Relaxed structures: Sb2OS2

A uniaxial stress strained a sheet of Sb2OS2 in its plane, at right angles to a shortest lattice vector. Positive strain is tensile. The atoms and the rest of the lattice relaxed, so that the only stress is the imposed one.

A sheet of Sb2OS2, relaxed in r2SCAN (VASP):
10
Lattice="0 4.0599 0 -10.2279 -0.0001 0 0 0 16.3968" pbc="T T F"
S -6.92 0 6.642
Sb -8.728 2.03 6.798
S -0.455 0 7.187
Sb -3.308 2.03 7.583
O -3.837 0 8.046
O -5.185 2.03 8.35
Sb -5.714 0 8.814
S -8.566 2.03 9.209
Sb -0.293 0 9.598
S -2.102 2.03 9.754

A sheet of Sb2OS2, relaxed in PBEsol (Quantum ESPRESSO):
10
Lattice="0 4.0544 0 -10.0479 -0.0001 0 0 0 16.3968" pbc="T T F"
S -6.822 0 6.559
Sb -8.607 2.027 6.779
S -0.498 0 7.209
Sb -3.185 2.027 7.628
O -3.744 0 8.089
O -5.119 2.027 8.307
Sb -5.677 0 8.769
S -8.365 2.027 9.187
Sb -0.256 0 9.618
S -2.041 2.027 9.837

A sheet of Sb2OS2, relaxed in PBEsol+D3 (SIESTA):
10
Lattice="0 4.0918 0 -9.9741 -0.0001 0 0 0 16.3968" pbc="T T F"
S -6.75 0 6.52
Sb -8.542 2.046 6.734
S -0.523 0 7.213
Sb -3.141 2.046 7.599
O -3.683 0 8.12
O -5.114 2.046 8.277
Sb -5.656 0 8.798
S -8.275 2.046 9.184
Sb -0.255 0 9.662
S -2.048 2.046 9.877

A sheet of Sb2OS2, +1.2% uniaxial strain in its plane, at right angles to a shortest lattice vector, relaxed in r2SCAN (VASP):
10
Lattice="0 4.0529 0 -10.3469 -0.0001 0 0 0 16.3968" pbc="T T F"
S -7.005 0 6.663
Sb -8.823 2.026 6.812
S -0.443 0 7.173
Sb -3.357 2.026 7.58
O -3.891 0 8.046
O -5.236 2.026 8.351
Sb -5.769 0 8.817
S -8.684 2.026 9.224
Sb -0.304 0 9.585
S -2.122 2.026 9.734

A sheet of Sb2OS2, +1.2% uniaxial strain in its plane, at right angles to a shortest lattice vector, relaxed in PBEsol (Quantum ESPRESSO):
10
Lattice="0 4.0451 0 -10.1666 -0.0001 0 0 0 16.3968" pbc="T T F"
S -6.91 0 6.575
Sb -8.704 2.023 6.79
S -0.49 0 7.198
Sb -3.232 2.023 7.628
O -3.797 0 8.092
O -5.171 2.023 8.304
Sb -5.735 0 8.769
S -8.478 2.023 9.199
Sb -0.264 0 9.607
S -2.058 2.023 9.822

A sheet of Sb2OS2, +1.2% uniaxial strain in its plane, at right angles to a shortest lattice vector, relaxed in PBEsol+D3 (SIESTA):
10
Lattice="0 4.0807 0 -10.0951 -0.0001 0 0 0 16.3968" pbc="T T F"
S -6.843 0 6.528
Sb -8.645 2.04 6.744
S -0.519 0 7.204
Sb -3.185 2.04 7.605
O -3.737 0 8.129
O -5.168 2.04 8.268
Sb -5.719 0 8.792
S -8.385 2.04 9.193
Sb -0.26 0 9.653
S -2.061 2.04 9.869

A sheet of Sb2OS2, +2.4% uniaxial strain in its plane, at right angles to a shortest lattice vector, relaxed in r2SCAN (VASP):
10
Lattice="0 4.0461 0 -10.4696 -0.0001 0 0 0 16.3968" pbc="T T F"
S -7.093 0 6.686
Sb -8.92 2.023 6.826
S -0.428 0 7.158
Sb -3.41 2.023 7.576
O -3.947 0 8.045
O -5.288 2.023 8.351
Sb -5.825 0 8.821
S -8.807 2.023 9.239
Sb -0.315 0 9.57
S -2.142 2.023 9.711

A sheet of Sb2OS2, +2.4% uniaxial strain in its plane, at right angles to a shortest lattice vector, relaxed in PBEsol (Quantum ESPRESSO):
10
Lattice="0 4.036 0 -10.2871 -0.0001 0 0 0 16.3968" pbc="T T F"
S -6.999 0 6.59
Sb -8.802 2.018 6.801
S -0.48 0 7.186
Sb -3.28 2.018 7.629
O -3.85 0 8.098
O -5.224 2.018 8.299
Sb -5.794 0 8.768
S -8.594 2.018 9.211
Sb -0.271 0 9.596
S -2.075 2.018 9.807

A sheet of Sb2OS2, +2.4% uniaxial strain in its plane, at right angles to a shortest lattice vector, relaxed in PBEsol+D3 (SIESTA):
10
Lattice="0 4.0699 0 -10.2148 -0.0001 0 0 0 16.3968" pbc="T T F"
S -6.935 0 6.538
Sb -8.747 2.035 6.753
S -0.513 0 7.195
Sb -3.229 2.035 7.61
O -3.789 0 8.138
O -5.221 2.035 8.259
Sb -5.781 0 8.786
S -8.497 2.035 9.202
Sb -0.263 0 9.644
S -2.075 2.035 9.859

A sheet of Sb2OS2, +4.8% uniaxial strain in its plane, at right angles to a shortest lattice vector, relaxed in r2SCAN (VASP):
10
Lattice="0 4.0352 0 -10.715 -0.0001 0 0 0 16.3968" pbc="T T F"
S -7.266 0 6.741
Sb -9.112 2.018 6.858
S -0.39 0 7.125
Sb -3.518 2.018 7.563
O -4.059 0 8.04
O -5.393 2.018 8.357
Sb -5.933 0 8.834
S -9.062 2.018 9.272
Sb -0.34 0 9.538
S -2.185 2.018 9.656

A sheet of Sb2OS2, +4.8% uniaxial strain in its plane, at right angles to a shortest lattice vector, relaxed in PBEsol (Quantum ESPRESSO):
10
Lattice="0 4.0212 0 -10.5282 -0.0001 0 0 0 16.3968" pbc="T T F"
S -7.173 0 6.632
Sb -8.996 2.011 6.827
S -0.45 0 7.158
Sb -3.381 2.011 7.624
O -3.957 0 8.102
O -5.329 2.011 8.295
Sb -5.906 0 8.773
S -8.836 2.011 9.239
Sb -0.291 0 9.57
S -2.113 2.011 9.765

A sheet of Sb2OS2, +4.8% uniaxial strain in its plane, at right angles to a shortest lattice vector, relaxed in PBEsol+D3 (SIESTA):
10
Lattice="0 4.0502 0 -10.4542 -0.0001 0 0 0 16.3968" pbc="T T F"
S -7.117 0 6.562
Sb -8.948 2.025 6.773
S -0.495 0 7.175
Sb -3.32 2.025 7.618
O -3.894 0 8.155
O -5.327 2.025 8.241
Sb -5.902 0 8.778
S -8.727 2.025 9.222
Sb -0.274 0 9.624
S -2.104 2.025 9.835

A sheet of Sb2OS2, +4.8% uniaxial strain in its plane, at right angles to a shortest lattice vector, other dimensions held, relaxed in r2SCAN (VASP):
10
Lattice="0 4.0599 0 -10.715 -0.0001 0 0 0 16.3968" pbc="T T F"
S -7.268 0 6.753
Sb -9.107 2.03 6.868
S -0.38 0 7.116
Sb -3.527 2.03 7.558
O -4.063 0 8.024
O -5.389 2.03 8.373
Sb -5.924 0 8.838
S -9.071 2.03 9.28
Sb -0.344 0 9.529
S -2.184 2.03 9.644

A sheet of Sb2OS2, +4.8% uniaxial strain in its plane, at right angles to a shortest lattice vector, other dimensions held, relaxed in PBEsol (Quantum ESPRESSO):
10
Lattice="0 4.054 0 -10.5282 -0.0001 0 0 0 16.3968" pbc="T T F"
S -7.175 0 6.65
Sb -8.991 2.027 6.839
S -0.437 0 7.145
Sb -3.394 2.027 7.617
O -3.963 0 8.075
O -5.323 2.027 8.322
Sb -5.893 0 8.78
S -8.85 2.027 9.252
Sb -0.296 0 9.557
S -2.112 2.027 9.747

A sheet of Sb2OS2, +4.8% uniaxial strain in its plane, at right angles to a shortest lattice vector, other dimensions held, relaxed in PBEsol+D3 (SIESTA):
10
Lattice="0 4.0915 0 -10.4542 -0.0001 0 0 0 16.3968" pbc="T T F"
S -7.116 0 6.586
Sb -8.939 2.046 6.791
S -0.478 0 7.156
Sb -3.337 2.046 7.608
O -3.902 0 8.114
O -5.319 2.046 8.282
Sb -5.884 0 8.789
S -8.743 2.046 9.24
Sb -0.283 0 9.606
S -2.105 2.046 9.81
